Relaxed structures: Sc4SnSbTe2

The amount of Br in Sc4SnSbTe2 was varied, by putting it in place of one Te atom (site 1 of 2) in cells of 32 and 16 atoms. In each cell the atoms and the lattice relaxed.

Br substituting for Te (site 1 of 2) in Sc4SnSbTe2 (P2/m), 12.5% Br, relaxed in r2SCAN:
{"group": "C2/m", "cell": {"a": 14.404, "b": 16.628, "c": 8.358, "beta": 125.11}, "sites": [["Br", "2d", 0, 0.5, 0.5], ["Sb", "2a", 0, 0, 0], ["Sb", "2b", 0, 0.5, 0], ["Sb", "4g", 0, 0.2476, 0], ["Sc", "4i", 0.2423, 0, 0.2302], ["Sc", "4i", 0.2464, 0.5, 0.2355], ["Sc", "8j", 0.0058, 0.1245, 0.7615], ["Sc", "8j", 0.007, 0.3718, 0.7716], ["Sc", "8j", 0.2475, 0.2497, 0.237], ["Sn", "8j", 0.2495, 0.3752, 0.9992], ["Te", "2c", 0, 0, 0.5], ["Te", "4h", 0, 0.2513, 0.5], ["Te", "8j", 0.2481, 0.3758, 0.4997]]}

Br substituting for Te (site 1 of 2) in Sc4SnSbTe2 (P2/m), 12.5% Br, relaxed in PBEsol:
{"group": "C2/m", "cell": {"a": 14.202, "b": 16.398, "c": 8.23, "beta": 125.16}, "sites": [["Br", "2d", 0, 0.5, 0.5], ["Sb", "2a", 0, 0, 0], ["Sb", "2b", 0, 0.5, 0], ["Sb", "4g", 0, 0.2487, 0], ["Sc", "4i", 0.2446, 0, 0.2349], ["Sc", "4i", 0.2472, 0.5, 0.2387], ["Sc", "8j", 0.0042, 0.1248, 0.7592], ["Sc", "8j", 0.0057, 0.373, 0.7664], ["Sc", "8j", 0.248, 0.2497, 0.2404], ["Sn", "8j", 0.2498, 0.375, 0.9996], ["Te", "2c", 0, 0, 0.5], ["Te", "4h", 0, 0.2509, 0.5], ["Te", "8j", 0.2485, 0.3757, 0.4996]]}

Br substituting for Te (site 1 of 2) in Sc4SnSbTe2 (P2/m), 12.5% Br, relaxed in HSE06:
{"group": "C2/m", "cell": {"a": 14.368, "b": 16.582, "c": 8.325, "beta": 125.18}, "sites": [["Br", "2d", 0, 0.5, 0.5], ["Sb", "2a", 0, 0, 0], ["Sb", "2b", 0, 0.5, 0], ["Sb", "4g", 0, 0.2473, 0], ["Sc", "4i", 0.2422, 0, 0.2297], ["Sc", "4i", 0.2465, 0.5, 0.2352], ["Sc", "8j", 0.0059, 0.1243, 0.7614], ["Sc", "8j", 0.0073, 0.3716, 0.772], ["Sc", "8j", 0.2473, 0.2498, 0.2367], ["Sn", "8j", 0.2495, 0.3752, 0.9991], ["Te", "2c", 0, 0, 0.5], ["Te", "4h", 0, 0.2512, 0.5], ["Te", "8j", 0.248, 0.3758, 0.4996]]}

Br substituting for Te (site 1 of 2) in Sc4SnSbTe2 (P2/m), 25% Br, relaxed in r2SCAN:
16
Lattice="0 -8.3019 0 7.19 -4.1509 0.0018 -2.3935 4.1509 6.828" pbc="T T T"
Sb 3.595 -6.226 0.001
Sn 0 -4.151 0
Sb 3.595 -2.075 0.001
Sn 0 0 0
Sc 4.799 -8.27 1.581
Sc 1.205 -6.226 1.585
Sc 4.799 -4.183 1.581
Sc 1.179 -2.075 1.608
Te 2.398 -4.151 3.415
Te -1.197 -2.075 3.414
Te 2.398 0 3.415
Br -1.197 2.075 3.414
Sc 3.617 -6.226 5.222
Sc -0.002 -4.119 5.249
Sc 3.591 -2.075 5.245
Sc -0.002 -0.032 5.249

Br substituting for Te (site 1 of 2) in Sc4SnSbTe2 (P2/m), 25% Br, relaxed in PBEsol:
16
Lattice="0 -8.1813 0 7.0902 -4.0906 0.0017 -2.3603 4.0906 6.7134" pbc="T T T"
Sb 3.545 -6.136 0.001
Sn 0 -4.091 0
Sb 3.545 -2.045 0.001
Sn 0 0 0
Sc 4.734 -8.163 1.587
Sc 1.181 -6.136 1.593
Sc 4.734 -4.109 1.587
Sc 1.17 -2.045 1.606
Te 2.365 -4.091 3.358
Te -1.18 -2.045 3.357
Te 2.365 0 3.358
Br -1.18 2.045 3.357
Sc 3.56 -6.136 5.109
Sc -0.004 -4.073 5.128
Sc 3.548 -2.045 5.123
Sc -0.004 -0.018 5.128

Br substituting for Te (site 1 of 2) in Sc4SnSbTe2 (P2/m), 25% Br, relaxed in HSE06:
16
Lattice="0 -8.2791 0 7.1707 -4.1396 0.0012 -2.3876 4.1396 6.7952" pbc="T T T"
Sb 3.585 -6.209 0.001
Sn 0 -4.14 0
Sb 3.585 -2.07 0.001
Sn 0 0 0
Sc 4.787 -8.247 1.571
Sc 1.201 -6.209 1.574
Sc 4.787 -4.171 1.571
Sc 1.176 -2.07 1.599
Te 2.392 -4.14 3.398
Te -1.194 -2.07 3.398
Te 2.392 0 3.398
Br -1.194 2.07 3.398
Sc 3.607 -6.209 5.197
Sc -0.004 -4.108 5.225
Sc 3.582 -2.07 5.222
Sc -0.004 -0.032 5.225
